Relaxed structures: GeSiS4

In GeSiS4, every Ge atom was replaced by Ti, Sn or Pb. Each began in the structure of GeSiS4, and the atoms and the lattice relaxed within its symmetry.

PbSiS4 (P-4m2), held on the lattice of GeSiS4, relaxed in PBE+D3(BJ):
{"group": "P-4m2", "cell": {"a": 3.416, "c": 10.937}, "sites": [["Pb", "1b", 0.5, 0.5, 0], ["S", "2g", 0, 0.5, 0.3782], ["S", "2g", 0, 0.5, 0.8388], ["Si", "1d", 0, 0, 0.5]]}
